Relaxed structures from a DFT study of Cr on Hf's site in HfO2 (P21/c)

They can include metastable forms and reference structures, such as a clean host or a free molecule. Learned potentials proposed many of the starting structures, and made any amorphous part.

A periodic cell (CrHf23O48, charge -1, net moment 3 μB), relaxed in HSE06:
72
Lattice="5.9776 -5.1817 -5.2301 5.9776 5.1817 -5.2301 3.3847 0 10.4407" pbc="T T T"
O 8.468 0.874 -7.015
Hf 10.202 -0.215 -6.758
Hf 7.278 -2.856 -6.284
Hf 7.289 2.412 -6.295
O 9.001 -1.741 -6.011
O 10.842 1.252 -5.345
O 11.307 -1.272 -5.111
O 6.212 -1.231 -5.101
O 6.221 3.995 -5.106
O 7.967 -3.531 -4.389
O 8.032 1.735 -4.409
Hf 9.68 -2.423 -4.142
Hf 9.75 2.818 -4.137
Hf 6.858 0.226 -3.697
Hf 11.967 0.2 -3.706
O 8.571 -0.872 -3.414
O 5.32 -3.879 -2.735
O 10.396 1.332 -2.737
O 5.304 1.354 -2.725
O 5.794 -1.34 -2.494
O 10.877 -1.343 -2.498
O 5.827 3.863 -2.489
O 7.631 -4.323 -1.811
O 2.506 0.861 -1.814
O 7.605 0.867 -1.8
O 12.704 0.872 -1.834
Hf 4.217 -0.224 -1.531
Hf 9.325 -0.219 -1.526
Hf 14.463 -0.184 -1.52
Hf 6.43 -2.829 -1.111
Hf 6.43 2.382 -1.081
O 3.054 -1.729 -0.8
O 8.156 -1.735 -0.814
O 8.157 3.461 -0.796
O 4.866 1.246 -0.115
O 9.977 1.254 -0.116
O 5.359 -1.265 0.113
O 10.46 -1.254 0.123
O 7.181 -3.484 0.784
O 7.183 1.716 0.801
O 12.284 1.713 0.803
Hf 8.896 -2.386 1.08
Hf 8.897 2.817 1.092
Hf 6.006 0.216 1.518
Hf 11.112 0.216 1.54
O 2.618 -0.873 1.83
O 7.719 -0.881 1.807
O 12.822 -0.883 1.827
Cr 0.998 0.139 1.754
O 7.709 4.301 1.813
O 9.575 -3.869 2.444
O 4.441 1.32 2.492
O 9.547 1.338 2.498
O 4.93 -1.342 2.728
O 10.016 -1.349 2.736
O 10.038 3.85 2.714
O 6.758 0.89 3.398
Hf 3.37 -0.225 3.699
Hf 8.464 -0.221 3.706
Hf 5.579 -2.814 4.145
Hf 5.589 2.384 4.138
O 7.251 -1.679 4.431
O 7.285 3.497 4.429
O 8.986 -3.797 4.958
O 4.024 1.261 5.091
O 9.116 1.279 5.102
O 4.486 -1.256 5.341
O 6.346 1.729 6.013
Hf 8.073 -2.429 6.298
Hf 8.081 2.87 6.298
Hf 5.181 0.22 6.731
O 6.876 -0.886 7.03

A periodic cell (CrHf23O48, charge -2, net moment 4 μB), relaxed in HSE06:
72
Lattice="5.9776 -5.1817 -5.2301 5.9776 5.1817 -5.2301 3.3847 0 10.4407" pbc="T T T"
O 8.436 0.819 -7.008
Hf 10.254 -0.196 -6.787
Hf 7.338 -2.804 -6.283
Hf 7.293 2.355 -6.304
O 9.042 -1.706 -6.043
O 10.85 1.234 -5.281
O 6.174 3.825 -5.166
O 6.224 -1.273 -5.104
O 11.36 -1.253 -5.091
O 8.067 -3.354 -4.412
O 8.034 1.731 -4.406
Hf 4.693 -2.445 -4.1
Hf 9.758 -2.359 -4.147
Hf 9.765 2.816 -4.128
Hf 6.868 0.203 -3.702
Hf 11.974 0.221 -3.68
O 8.617 -0.829 -3.414
O 5.294 1.273 -2.74
O 10.41 1.344 -2.696
O 5.136 -3.758 -2.598
O 5.833 -1.329 -2.501
O 10.899 -1.326 -2.473
O 5.678 3.731 -2.448
O 2.517 0.853 -1.798
O 7.609 0.871 -1.802
O 12.721 0.859 -1.786
O 7.624 -4.28 -1.69
Hf 4.234 -0.243 -1.531
Hf 9.32 -0.218 -1.511
Hf 14.448 -0.231 -1.519
Hf 6.428 -2.856 -1.104
Hf 6.415 2.373 -1.092
O 3.048 -1.752 -0.814
O 8.152 -1.708 -0.787
O 8.153 3.436 -0.808
O 4.871 1.249 -0.118
O 9.97 1.253 -0.104
O 5.347 -1.252 0.114
O 10.463 -1.259 0.127
O 7.171 1.722 0.827
O 12.274 1.726 0.815
O 7.158 -3.433 0.863
Hf 8.891 -2.387 1.09
Cr 1.108 0.148 1.075
Hf 8.893 2.806 1.083
Hf 5.991 0.207 1.535
Hf 11.116 0.212 1.539
O 2.672 -0.851 1.783
O 7.727 -0.861 1.808
O 12.817 -0.865 1.777
O 7.728 4.315 1.812
O 9.567 -3.865 2.493
O 9.529 1.337 2.498
O 4.453 1.351 2.499
O 4.95 -1.34 2.732
O 10.022 -1.348 2.729
O 10.045 3.839 2.711
O 6.745 0.857 3.433
Hf 3.266 -0.192 3.656
Hf 8.461 -0.24 3.71
Hf 5.57 -2.796 4.153
Hf 5.567 2.363 4.151
O 7.297 -1.742 4.417
O 7.261 3.463 4.421
O 9.113 -3.935 5.09
O 9.113 1.216 5.109
O 4.011 1.254 5.122
O 4.483 -1.262 5.342
O 6.321 1.711 6.038
Hf 8.05 2.82 6.331
Hf 5.154 0.199 6.746
O 6.875 -0.899 7.027

A periodic cell (CrHf23O48, charge -3, net moment 5 μB), relaxed in HSE06:
72
Lattice="5.9776 -5.1817 -5.2301 5.9776 5.1817 -5.2301 3.3847 0 10.4407" pbc="T T T"
O 8.456 0.839 -7.02
Hf 10.242 -0.205 -6.796
Hf 7.312 -2.842 -6.274
Hf 7.286 2.391 -6.31
O 9.038 -1.726 -6.063
O 10.84 1.243 -5.333
O 6.169 3.858 -5.211
O 6.225 -1.253 -5.112
O 11.344 -1.254 -5.129
O 8.032 -3.402 -4.415
O 8.027 1.749 -4.412
Hf 9.739 -2.379 -4.162
Hf 9.765 2.829 -4.14
Hf 6.869 0.216 -3.704
Hf 11.967 0.225 -3.706
O 8.611 -0.83 -3.437
O 5.245 -3.824 -2.691
O 5.291 1.311 -2.747
O 10.39 1.349 -2.73
O 5.823 -1.336 -2.515
O 10.907 -1.332 -2.511
O 5.754 3.789 -2.507
O 2.508 0.847 -1.809
O 7.598 0.857 -1.805
O 12.698 0.851 -1.806
O 7.651 -4.302 -1.629
Hf 4.234 -0.234 -1.544
Hf 9.34 -0.217 -1.53
Hf 14.455 -0.21 -1.534
Hf 6.447 -2.842 -1.1
Hf 6.426 2.38 -1.1
O 3.058 -1.749 -0.83
O 8.161 -1.716 -0.806
O 8.174 3.418 -0.829
O 4.86 1.25 -0.131
O 9.962 1.257 -0.107
O 5.347 -1.246 0.096
O 10.469 -1.249 0.12
O 7.162 1.743 0.814
O 12.272 1.738 0.808
O 7.139 -3.394 0.867
Hf 8.898 -2.377 1.081
Hf 8.896 2.816 1.07
Cr 1.006 0.173 1.53
Hf 5.998 0.215 1.517
Hf 11.109 0.222 1.527
O 12.828 -0.858 1.769
O 2.679 -0.84 1.798
O 7.748 -0.833 1.787
O 7.731 4.335 1.783
O 9.571 -3.867 2.466
O 4.449 1.346 2.484
O 9.536 1.344 2.501
O 10.031 -1.352 2.729
O 4.983 -1.334 2.711
O 10.055 3.848 2.687
O 6.747 0.87 3.416
Hf 3.33 -0.209 3.681
Hf 8.462 -0.232 3.695
Hf 5.561 -2.805 4.133
Hf 5.561 2.376 4.127
O 7.279 -1.715 4.406
O 7.25 3.481 4.401
O 9.032 -3.863 5.013
O 9.115 1.231 5.101
O 4.022 1.267 5.116
O 4.493 -1.244 5.326
O 6.334 1.724 6.02
Hf 8.078 -2.434 6.303
Hf 8.062 2.841 6.283
Hf 5.159 0.214 6.728
O 6.882 -0.884 7.012

A periodic cell (CrHf23O48, charge -4, net moment 2 μB), relaxed in HSE06:
72
Lattice="5.9776 -5.1817 -5.2301 5.9776 5.1817 -5.2301 3.3847 0 10.4407" pbc="T T T"
O 8.474 0.855 -7.027
Hf 10.26 -0.214 -6.762
Hf 7.312 -2.865 -6.343
Hf 7.286 2.421 -6.305
O 9.014 -1.716 -6.065
O 10.781 1.265 -5.305
O 6.136 3.847 -5.253
O 6.236 -1.253 -5.138
O 11.29 -1.299 -5.093
O 8.01 -3.462 -4.541
O 8.003 1.779 -4.386
Hf 9.667 -2.416 -4.148
Hf 9.749 2.868 -4.125
Hf 12.017 0.243 -3.8
Hf 6.859 0.203 -3.721
O 8.601 -0.828 -3.451
Cr 7.182 -4.61 -3.169
O 5.307 1.296 -2.768
O 5.271 -3.835 -2.706
O 10.382 1.349 -2.734
O 5.817 -1.332 -2.543
O 10.886 -1.326 -2.505
O 5.697 3.733 -2.465
O 2.54 0.849 -1.87
O 7.579 0.801 -1.791
O 12.675 0.832 -1.838
Hf 4.253 -0.248 -1.565
Hf 9.356 -0.211 -1.548
Hf 14.451 -0.205 -1.544
Hf 6.495 -2.876 -1.096
Hf 6.444 2.376 -1.101
O 7.194 -4.772 -0.999
O 8.275 3.284 -0.901
O 8.213 -1.751 -0.813
O 3.054 -1.735 -0.835
O 4.874 1.242 -0.147
O 10.001 1.235 -0.121
O 5.347 -1.234 0.078
O 10.493 -1.242 0.11
O 12.316 1.712 0.772
O 7.169 1.754 0.815
O 7.107 -3.256 0.996
Hf 8.927 2.814 1.036
Hf 8.914 -2.362 1.085
Hf 6 0.209 1.508
Hf 11.147 0.234 1.524
O 2.649 -0.781 1.75
O 7.758 4.34 1.738
O 12.828 -0.87 1.781
O 7.79 -0.771 1.756
O 9.598 -3.871 2.414
O 4.507 1.345 2.464
O 9.566 1.363 2.481
O 4.98 -1.33 2.694
O 10.03 -1.342 2.704
O 10.058 3.864 2.683
O 6.777 0.886 3.404
Hf 3.135 -0.091 3.605
Hf 8.474 -0.217 3.682
Hf 5.563 -2.783 4.096
Hf 5.571 2.376 4.115
O 7.281 -1.698 4.368
O 7.227 3.504 4.394
O 8.987 -3.806 4.897
O 9.12 1.226 5.084
O 4.004 1.283 5.079
O 4.559 -1.31 5.382
O 6.347 1.712 5.986
Hf 8.115 -2.452 6.274
Hf 8.084 2.86 6.283
Hf 5.185 0.188 6.688
O 6.898 -0.909 6.988

A periodic cell (CrHf23O48, charge -4, net moment 4 μB), relaxed in HSE06:
72
Lattice="5.9776 -5.1817 -5.2301 5.9776 5.1817 -5.2301 3.3847 0 10.4407" pbc="T T T"
O 8.451 0.828 -7.022
Hf 10.234 -0.205 -6.808
Hf 7.302 -2.85 -6.284
Hf 7.284 2.386 -6.312
O 9.045 -1.74 -6.072
O 10.844 1.244 -5.339
O 6.166 3.855 -5.222
O 6.235 -1.254 -5.125
O 11.348 -1.247 -5.135
O 8.013 -3.403 -4.406
O 8.038 1.744 -4.422
Hf 9.729 -2.38 -4.167
Hf 9.748 2.832 -4.143
Hf 6.841 0.23 -3.69
Hf 11.969 0.229 -3.714
O 8.613 -0.827 -3.443
O 5.27 -3.834 -2.701
O 5.243 1.334 -2.719
O 10.392 1.344 -2.732
O 5.86 -1.351 -2.529
O 10.91 -1.334 -2.521
O 5.77 3.803 -2.507
O 2.496 0.83 -1.8
O 7.594 0.847 -1.8
O 12.692 0.837 -1.807
O 7.648 -4.311 -1.569
Hf 4.26 -0.24 -1.546
Hf 9.332 -0.217 -1.544
Hf 14.459 -0.212 -1.537
Hf 6.433 -2.829 -1.093
Hf 6.414 2.37 -1.099
O 3.056 -1.759 -0.827
O 8.152 -1.708 -0.803
O 8.186 3.399 -0.838
O 4.847 1.258 -0.104
O 9.967 1.255 -0.123
O 10.482 -1.253 0.091
O 5.346 -1.247 0.114
O 7.168 1.741 0.818
O 12.281 1.748 0.801
O 7.126 -3.371 0.891
Hf 8.907 -2.367 1.084
Hf 8.907 2.809 1.071
Hf 5.996 0.218 1.53
Hf 11.09 0.232 1.532
Cr 0.991 0.188 1.565
O 2.682 -0.827 1.806
O 7.755 -0.819 1.777
O 12.849 -0.841 1.753
O 7.738 4.35 1.762
O 9.573 -3.87 2.456
O 9.491 1.35 2.521
O 4.428 1.351 2.5
O 10.073 -1.365 2.699
O 4.974 -1.338 2.721
O 10.043 3.851 2.683
O 6.729 0.853 3.427
Hf 3.326 -0.214 3.691
Hf 8.486 -0.239 3.681
Hf 5.578 -2.804 4.138
Hf 5.567 2.373 4.128
O 7.275 -1.715 4.403
O 7.261 3.464 4.378
O 9.019 -3.864 5
O 9.103 1.231 5.108
O 4.029 1.261 5.119
O 4.498 -1.248 5.327
O 6.33 1.735 6.027
Hf 8.084 -2.429 6.295
Hf 8.075 2.842 6.285
Hf 5.175 0.213 6.736
O 6.901 -0.871 7.004

A periodic cell (CrHf23O48, charge +2), relaxed in DD-RSH-CAM:
72
Lattice="5.9776 -5.1817 -5.2301 5.9776 5.1817 -5.2301 3.3847 0 10.4407" pbc="T T T"
O 8.561 0.912 -7.109
Hf 10.194 -0.314 -6.743
Hf 7.391 2.319 -6.38
O 8.966 -1.759 -5.91
O 10.841 1.278 -5.422
O 6.203 -1.179 -5.155
O 11.307 -1.267 -5.072
O 6.273 4.458 -4.672
O 8.069 1.708 -4.452
O 7.813 -3.771 -4.339
Hf 9.798 2.739 -4.197
Hf 9.854 -2.354 -4.106
Hf 4.661 2.809 -4.059
Hf 6.887 0.201 -3.717
Hf 12.005 0.225 -3.742
O 8.558 -0.977 -3.391
O 5.558 -4.029 -2.909
O 10.414 1.298 -2.79
O 5.324 1.244 -2.748
O 5.75 -1.414 -2.536
O 10.927 -1.347 -2.506
O 5.7 3.715 -2.379
O 12.708 0.945 -1.907
O 7.577 -4.417 -1.837
O 2.507 0.915 -1.814
O 7.641 0.851 -1.847
Hf 14.413 -0.084 -1.574
Hf 4.205 -0.227 -1.548
Hf 9.347 -0.221 -1.549
Hf 6.452 -2.805 -1.143
Hf 6.475 2.319 -1.08
O 8.16 -1.741 -0.835
O 8.158 3.456 -0.776
O 2.996 -1.655 -0.711
O 10.004 1.265 -0.151
O 4.859 1.247 -0.107
O 5.36 -1.284 0.091
O 10.466 -1.252 0.086
O 7.209 -3.508 0.705
O 12.343 1.662 0.719
O 7.186 1.69 0.8
Hf 8.879 -2.365 1.034
Hf 8.875 2.802 1.112
Hf 5.989 0.207 1.51
Hf 11.137 0.213 1.472
Cr 1.106 0.22 1.662
O 7.676 -0.911 1.833
O 7.716 4.315 1.827
O 12.77 -0.967 1.893
O 2.392 -0.831 1.896
O 9.595 -3.845 2.368
O 4.391 1.304 2.473
O 9.602 1.314 2.457
O 4.782 -1.339 2.694
O 9.994 -1.311 2.678
O 9.997 3.863 2.852
O 6.757 0.94 3.359
Hf 8.438 -0.169 3.679
Hf 3.383 -0.207 3.785
Hf 10.619 -2.756 3.983
Hf 5.56 -2.788 4.133
Hf 5.648 2.416 4.162
O 7.192 -1.587 4.464
O 7.41 3.554 4.522
O 8.985 -3.641 4.794
O 4.082 1.274 5.068
O 9.172 1.393 5.075
O 4.46 -1.261 5.385
O 6.376 1.707 6.014
Hf 8.062 -2.399 6.22
Hf 5.191 0.206 6.745
O 6.822 -0.947 7.083

A periodic cell (CrHf23O48, charge +1, net moment 1 μB), relaxed in DD-RSH-CAM:
72
Lattice="5.9776 -5.1817 -5.2301 5.9776 5.1817 -5.2301 3.3847 0 10.4407" pbc="T T T"
O 8.526 0.926 -7.08
Hf 10.179 -0.237 -6.75
Hf 7.331 2.376 -6.328
O 8.98 -1.723 -5.943
O 10.854 1.28 -5.4
O 11.315 -1.256 -5.107
O 6.218 -1.218 -5.126
O 6.215 4.136 -4.94
O 8.075 1.673 -4.463
O 7.964 -3.707 -4.418
Hf 9.756 2.797 -4.157
Hf 9.835 -2.352 -4.129
Hf 6.876 0.212 -3.712
Hf 12.012 0.232 -3.719
O 8.535 -0.987 -3.385
O 5.437 -4 -2.847
O 10.422 1.323 -2.772
O 5.33 1.329 -2.729
O 5.758 -1.385 -2.514
O 10.901 -1.329 -2.516
O 5.838 3.854 -2.466
O 7.632 -4.309 -1.908
O 7.646 0.882 -1.854
O 12.734 0.936 -1.878
O 2.51 0.902 -1.787
Hf 4.212 -0.227 -1.535
Hf 9.34 -0.218 -1.541
Hf 14.449 -0.141 -1.514
Hf 6.453 -2.82 -1.135
Hf 6.476 2.351 -1.084
O 8.139 -1.701 -0.801
O 8.141 3.499 -0.761
O 3.012 -1.673 -0.743
O 4.867 1.264 -0.113
O 9.999 1.266 -0.142
O 5.341 -1.261 0.111
O 10.46 -1.251 0.095
O 7.22 -3.513 0.711
O 12.327 1.676 0.744
O 7.203 1.684 0.763
Hf 8.891 -2.369 1.049
Hf 8.888 2.824 1.108
Hf 6.007 0.208 1.51
Hf 11.124 0.224 1.497
O 7.686 -0.918 1.84
Cr 0.894 -0.015 1.76
O 2.466 -0.914 1.869
O 12.797 -0.936 1.88
O 7.707 4.296 1.851
O 9.596 -3.844 2.411
O 4.446 1.33 2.476
O 9.585 1.332 2.473
O 4.842 -1.322 2.713
O 10.006 -1.313 2.698
O 10.013 3.864 2.781
O 6.775 0.929 3.36
Hf 3.354 -0.201 3.721
Hf 8.447 -0.188 3.689
Hf 10.634 -2.778 4.034
Hf 5.57 -2.79 4.135
Hf 5.611 2.391 4.138
O 7.221 -1.617 4.467
O 7.321 3.523 4.474
O 9.028 -3.715 4.9
O 4.043 1.27 5.065
O 9.142 1.328 5.088
O 4.469 -1.257 5.368
O 6.354 1.701 5.995
Hf 8.06 -2.41 6.255
Hf 8.049 2.834 6.319
Hf 5.177 0.209 6.739
O 6.842 -0.913 7.072

A periodic cell (CrHf23O48, net moment 2 μB), relaxed in DD-RSH-CAM:
72
Lattice="5.9776 -5.1817 -5.2301 5.9776 5.1817 -5.2301 3.3847 0 10.4407" pbc="T T T"
O 8.498 0.903 -7.042
Hf 10.187 -0.238 -6.754
Hf 7.256 -2.836 -6.323
Hf 7.295 2.415 -6.297
O 8.979 -1.747 -5.964
O 10.841 1.271 -5.366
O 11.287 -1.273 -5.095
O 6.205 -1.238 -5.102
O 6.227 4.023 -5.083
O 7.922 -3.627 -4.361
O 8.049 1.71 -4.426
Hf 9.749 2.785 -4.155
Hf 9.729 -2.403 -4.121
Hf 6.862 0.216 -3.698
Hf 11.99 0.201 -3.704
O 8.549 -0.922 -3.39
O 5.421 -3.938 -2.781
O 10.409 1.316 -2.754
O 5.321 1.348 -2.727
O 5.769 -1.356 -2.494
O 10.87 -1.353 -2.502
O 5.825 3.875 -2.48
O 7.667 -4.286 -1.863
O 12.715 0.888 -1.852
O 2.506 0.881 -1.813
O 7.62 0.88 -1.821
Hf 4.209 -0.214 -1.532
Hf 9.321 -0.218 -1.527
Hf 14.461 -0.183 -1.517
Hf 6.438 -2.808 -1.111
Hf 6.445 2.379 -1.087
O 3.035 -1.697 -0.761
O 8.142 -1.715 -0.792
O 8.147 3.487 -0.781
O 4.867 1.254 -0.114
O 9.991 1.261 -0.125
O 5.346 -1.27 0.116
O 10.449 -1.254 0.121
O 7.196 -3.508 0.749
O 7.188 1.704 0.785
O 12.303 1.693 0.778
Hf 8.889 -2.38 1.076
Hf 8.893 2.812 1.094
Hf 6.008 0.215 1.513
Hf 11.119 0.217 1.535
Cr 1.07 0.214 1.728
O 7.698 -0.901 1.83
O 7.704 4.287 1.832
O 2.477 -0.872 1.863
O 12.811 -0.904 1.856
O 9.585 -3.859 2.44
O 4.433 1.306 2.483
O 9.561 1.332 2.493
O 4.852 -1.344 2.712
O 10.006 -1.342 2.735
O 10.027 3.851 2.724
O 6.753 0.895 3.384
Hf 3.383 -0.214 3.733
Hf 8.453 -0.21 3.707
Hf 5.58 -2.811 4.141
Hf 5.606 2.389 4.151
O 7.239 -1.665 4.448
O 7.289 3.509 4.452
O 9.003 -3.788 4.948
O 4.038 1.263 5.091
O 9.133 1.288 5.1
O 4.48 -1.254 5.347
O 6.358 1.72 6.007
Hf 8.065 -2.426 6.283
Hf 8.087 2.871 6.306
Hf 5.189 0.219 6.739
O 6.864 -0.9 7.052

A periodic cell (CrHf23O48, charge -1, net moment 3 μB), relaxed in DD-RSH-CAM:
72
Lattice="5.9776 -5.1817 -5.2301 5.9776 5.1817 -5.2301 3.3847 0 10.4407" pbc="T T T"
O 8.475 0.883 -7.028
Hf 10.2 -0.211 -6.759
Hf 7.283 -2.851 -6.285
Hf 7.294 2.414 -6.295
O 8.997 -1.731 -6
O 10.852 1.254 -5.348
O 11.299 -1.273 -5.108
O 6.202 -1.231 -5.097
O 6.21 3.991 -5.103
O 7.972 -3.537 -4.403
O 8.038 1.724 -4.422
Hf 9.678 -2.425 -4.143
Hf 9.746 2.816 -4.136
Hf 6.862 0.223 -3.697
Hf 11.972 0.198 -3.705
O 8.565 -0.882 -3.402
O 5.33 -3.878 -2.74
O 10.406 1.33 -2.74
O 5.314 1.351 -2.728
O 5.785 -1.339 -2.49
O 10.869 -1.341 -2.493
O 5.819 3.865 -2.486
O 7.635 -4.317 -1.822
O 2.512 0.87 -1.826
O 7.612 0.876 -1.812
O 12.71 0.881 -1.845
Hf 4.213 -0.223 -1.531
Hf 9.321 -0.217 -1.526
Hf 14.457 -0.182 -1.52
Hf 6.436 -2.829 -1.11
Hf 6.434 2.384 -1.08
O 3.049 -1.72 -0.788
O 8.151 -1.726 -0.801
O 8.151 3.469 -0.783
O 4.875 1.247 -0.119
O 9.987 1.256 -0.12
O 5.35 -1.267 0.117
O 10.45 -1.255 0.126
O 7.187 -3.492 0.775
O 7.189 1.707 0.789
O 12.29 1.703 0.79
Hf 8.892 -2.388 1.079
Hf 8.892 2.814 1.091
Hf 6.009 0.214 1.519
Hf 11.117 0.213 1.54
O 2.612 -0.884 1.844
O 7.713 -0.89 1.819
O 12.819 -0.891 1.838
Cr 1.001 0.137 1.754
O 7.703 4.292 1.825
O 9.583 -3.869 2.442
O 4.45 1.319 2.488
O 9.558 1.336 2.494
O 4.921 -1.34 2.732
O 10.006 -1.345 2.738
O 10.027 3.851 2.719
O 6.764 0.899 3.387
Hf 3.365 -0.222 3.698
Hf 8.46 -0.218 3.705
Hf 5.583 -2.811 4.145
Hf 5.593 2.386 4.139
O 7.246 -1.67 4.442
O 7.278 3.505 4.442
O 8.994 -3.792 4.953
O 4.034 1.262 5.088
O 9.127 1.28 5.099
O 4.476 -1.257 5.345
O 6.351 1.719 6.002
Hf 8.068 -2.43 6.296
Hf 8.076 2.865 6.298
Hf 5.182 0.217 6.732
O 6.869 -0.894 7.043

A periodic cell (CrHf23O48, charge -2, net moment 4 μB), relaxed in DD-RSH-CAM:
72
Lattice="5.9776 -5.1817 -5.2301 5.9776 5.1817 -5.2301 3.3847 0 10.4407" pbc="T T T"
O 8.442 0.834 -7.027
Hf 10.247 -0.192 -6.789
Hf 7.34 -2.801 -6.286
Hf 7.295 2.361 -6.304
O 9.034 -1.692 -6.035
O 10.864 1.235 -5.289
O 6.161 3.82 -5.167
O 6.215 -1.276 -5.102
O 11.352 -1.253 -5.089
O 8.081 -3.358 -4.434
O 8.04 1.718 -4.421
Hf 9.759 -2.358 -4.151
Hf 4.69 -2.445 -4.1
Hf 9.763 2.81 -4.127
Hf 6.87 0.198 -3.7
Hf 11.977 0.22 -3.682
O 8.611 -0.841 -3.401
O 5.304 1.27 -2.745
O 10.42 1.342 -2.701
O 5.15 -3.762 -2.602
O 5.821 -1.327 -2.498
O 10.889 -1.322 -2.47
O 5.658 3.721 -2.441
O 2.517 0.858 -1.805
O 7.614 0.88 -1.816
O 12.728 0.871 -1.8
O 7.635 -4.27 -1.693
Hf 4.23 -0.241 -1.533
Hf 9.319 -0.214 -1.511
Hf 14.446 -0.226 -1.521
Hf 6.432 -2.849 -1.102
Hf 6.418 2.369 -1.088
O 3.038 -1.737 -0.796
O 8.146 -1.697 -0.775
O 8.147 3.441 -0.797
O 4.879 1.25 -0.122
O 9.981 1.256 -0.107
O 5.333 -1.251 0.119
O 10.453 -1.261 0.13
O 7.179 1.71 0.816
O 12.286 1.714 0.799
O 7.165 -3.441 0.85
Hf 8.889 -2.387 1.089
Cr 1.101 0.143 1.106
Hf 8.89 2.804 1.081
Hf 5.997 0.205 1.536
Hf 11.117 0.212 1.535
O 2.673 -0.873 1.809
O 7.721 -0.871 1.822
O 12.812 -0.872 1.786
O 7.72 4.306 1.823
O 9.574 -3.864 2.483
O 4.461 1.347 2.495
O 9.539 1.336 2.495
O 4.95 -1.337 2.734
O 10.013 -1.342 2.733
O 10.032 3.841 2.714
O 6.752 0.869 3.42
Hf 3.267 -0.195 3.66
Hf 8.456 -0.237 3.71
Hf 5.572 -2.793 4.151
Hf 5.569 2.367 4.151
O 7.291 -1.73 4.431
O 7.252 3.476 4.433
O 9.126 -3.931 5.081
O 9.126 1.216 5.105
O 4.022 1.259 5.118
O 4.477 -1.267 5.35
O 6.327 1.699 6.025
Hf 8.043 2.815 6.329
Hf 5.152 0.198 6.748
O 6.866 -0.909 7.042

A periodic cell (CrHf23O48, charge -3, net moment 5 μB), relaxed in DD-RSH-CAM:
72
Lattice="5.9776 -5.1817 -5.2301 5.9776 5.1817 -5.2301 3.3847 0 10.4407" pbc="T T T"
O 8.464 0.857 -7.038
Hf 10.233 -0.198 -6.797
Hf 7.311 -2.837 -6.279
Hf 7.282 2.392 -6.313
O 9.026 -1.706 -6.048
O 10.858 1.244 -5.335
O 6.158 3.852 -5.206
O 6.216 -1.254 -5.103
O 11.336 -1.256 -5.123
O 8.049 -3.406 -4.44
O 8.036 1.732 -4.428
Hf 9.734 -2.378 -4.166
Hf 9.764 2.824 -4.139
Hf 6.871 0.211 -3.704
Hf 11.977 0.218 -3.702
O 8.602 -0.843 -3.418
O 5.254 -3.823 -2.687
O 5.304 1.303 -2.749
O 10.406 1.346 -2.738
O 5.812 -1.333 -2.506
O 10.898 -1.324 -2.507
O 5.728 3.778 -2.49
O 2.518 0.861 -1.828
O 7.607 0.872 -1.82
O 12.706 0.861 -1.821
O 7.662 -4.285 -1.655
Hf 4.228 -0.234 -1.545
Hf 9.338 -0.211 -1.526
Hf 14.451 -0.206 -1.532
Hf 6.453 -2.838 -1.1
Hf 6.431 2.38 -1.096
O 3.046 -1.734 -0.812
O 8.155 -1.704 -0.791
O 8.165 3.433 -0.815
O 4.872 1.252 -0.137
O 9.967 1.261 -0.113
O 10.456 -1.252 0.121
O 5.337 -1.246 0.102
O 7.149 -3.412 0.849
O 7.168 1.729 0.8
O 12.279 1.729 0.793
Hf 8.897 -2.38 1.086
Hf 8.896 2.813 1.071
Cr 1.002 0.159 1.535
Hf 6.004 0.212 1.523
Hf 11.106 0.224 1.525
O 2.679 -0.868 1.82
O 12.82 -0.865 1.782
O 7.741 -0.846 1.801
O 7.728 4.326 1.797
O 9.582 -3.871 2.458
O 4.458 1.347 2.478
O 9.539 1.343 2.499
O 4.975 -1.335 2.714
O 10.022 -1.347 2.731
O 10.045 3.853 2.692
O 6.749 0.877 3.406
Hf 3.331 -0.209 3.679
Hf 8.459 -0.229 3.695
Hf 5.568 -2.802 4.136
Hf 5.568 2.382 4.127
O 7.276 -1.704 4.42
O 7.247 3.49 4.413
O 9.039 -3.853 5.004
O 9.124 1.232 5.101
O 4.032 1.27 5.106
O 4.483 -1.247 5.326
O 6.338 1.716 6.007
Hf 8.072 -2.439 6.301
Hf 8.054 2.837 6.285
Hf 5.159 0.21 6.721
O 6.874 -0.894 7.027

A periodic cell (CrHf23O48, charge -4, net moment 2 μB), relaxed in DD-RSH-CAM:
72
Lattice="5.9776 -5.1817 -5.2301 5.9776 5.1817 -5.2301 3.3847 0 10.4407" pbc="T T T"
O 8.461 0.885 -7.044
Hf 10.211 -0.198 -6.779
Hf 7.328 -2.845 -6.292
Hf 7.293 2.418 -6.269
O 9.026 -1.691 -6.059
O 10.856 1.247 -5.357
O 6.212 -1.231 -5.151
O 11.311 -1.255 -5.08
O 6.156 3.918 -5.122
O 8.05 -3.364 -4.474
O 8.044 1.727 -4.416
Hf 9.725 -2.383 -4.161
Hf 9.766 2.824 -4.12
Hf 6.852 0.208 -3.715
Hf 11.984 0.224 -3.709
O 8.628 -0.822 -3.429
O 5.299 -3.91 -2.756
O 5.301 1.291 -2.755
O 10.432 1.306 -2.758
O 5.957 -1.363 -2.607
O 10.893 -1.325 -2.471
O 5.645 3.717 -2.417
O 2.498 0.847 -1.836
O 7.612 0.883 -1.82
O 12.704 0.883 -1.834
O 7.654 -4.314 -1.733
Hf 4.266 -0.312 -1.589
Hf 9.326 -0.211 -1.543
Hf 14.442 -0.185 -1.503
Hf 6.43 -2.847 -1.151
Hf 6.404 2.356 -1.069
O 8.158 -1.702 -0.811
O 2.978 -1.705 -0.742
O 8.062 3.49 -0.727
O 4.876 1.246 -0.118
O 9.952 1.253 -0.113
O 5.366 -1.264 0.096
O 10.455 -1.25 0.115
O 7.183 -3.46 0.795
O 7.196 1.703 0.806
O 12.268 1.728 0.788
Hf 8.899 -2.385 1.061
Hf 8.874 2.82 1.087
Hf 5.987 0.21 1.504
Hf 11.108 0.234 1.523
Cr 0.988 0.141 1.684
O 2.698 -0.862 1.82
O 7.752 -0.86 1.791
O 12.802 -0.861 1.785
O 7.702 4.296 1.85
O 9.556 -3.868 2.433
O 9.547 1.35 2.488
O 4.466 1.359 2.482
O 5.102 -1.279 2.669
O 10.024 -1.344 2.707
O 10.02 3.86 2.722
O 6.781 0.912 3.387
Hf 3.367 -0.298 3.665
Hf 8.462 -0.235 3.689
Hf 5.519 -2.765 4.122
Hf 5.576 2.368 4.125
O 7.247 -1.656 4.435
O 7.249 3.502 4.439
O 9.018 -3.804 4.953
O 4.051 1.259 5.1
O 9.113 1.258 5.095
O 4.475 -1.26 5.37
O 6.347 1.711 6.002
Hf 8.081 -2.434 6.296
Hf 8.053 2.838 6.318
Hf 5.167 0.218 6.746
O 6.887 -0.888 7.002
